Relaxed structures: Sr2NCl

In Sr2NCl, one N atom in 7 was replaced by C, O or S. All runs used one cell of 28 atoms, in which the atoms and the lattice relaxed.

Sr2NCl (R-3m), relaxed in PBE (VASP):
{"group": "R-3m", "cell": {"a": 3.913, "c": 21.329}, "sites": [["Cl", "3a", 0, 0, 0], ["N", "3b", 0, 0, 0.5], ["Sr", "6c", 0, 0, 0.23]]}

C substituting for N in Sr2NCl (R-3m), 1 in 7, spin-polarized, relaxed in PBE (VASP):
{"group": "R-3", "cell": {"a": 10.439, "c": 21.29}, "sites": [["C", "3b", 0, 0, 0.5], ["Cl", "3a", 0, 0, 0], ["Cl", "18f", 0.0497, 0.8123, 0.666], ["N", "18f", 0.0445, 0.8097, 0.1665], ["Sr", "6c", 0, 0, 0.2298], ["Sr", "18f", 0.0466, 0.8092, 0.8969], ["Sr", "18f", 0.0498, 0.8035, 0.4366]]}

O substituting for N in Sr2NCl (R-3m), 1 in 7, relaxed in PBE (VASP):
{"group": "R-3", "cell": {"a": 10.325, "c": 21.183}, "sites": [["Cl", "3b", 0, 0, 0.5], ["Cl", "18f", 0.0461, 0.2363, 0.1664], ["N", "18f", 0.0512, 0.2425, 0.6666], ["O", "3a", 0, 0, 0], ["Sr", "6c", 0, 0, 0.2699], ["Sr", "18f", 0.0479, 0.2385, 0.3977], ["Sr", "18f", 0.0481, 0.2416, 0.9358]]}

S substituting for N in Sr2NCl (R-3m), 1 in 7, relaxed in PBE (VASP):
{"group": "R-3", "cell": {"a": 10.508, "c": 21.222}, "sites": [["Cl", "3b", 0, 0, 0.5], ["Cl", "18f", 0.0523, 0.2364, 0.1652], ["N", "18f", 0.0456, 0.2365, 0.6668], ["S", "3a", 0, 0, 0], ["Sr", "6c", 0, 0, 0.2704], ["Sr", "18f", 0.0445, 0.2366, 0.3975], ["Sr", "18f", 0.0531, 0.2615, 0.933]]}
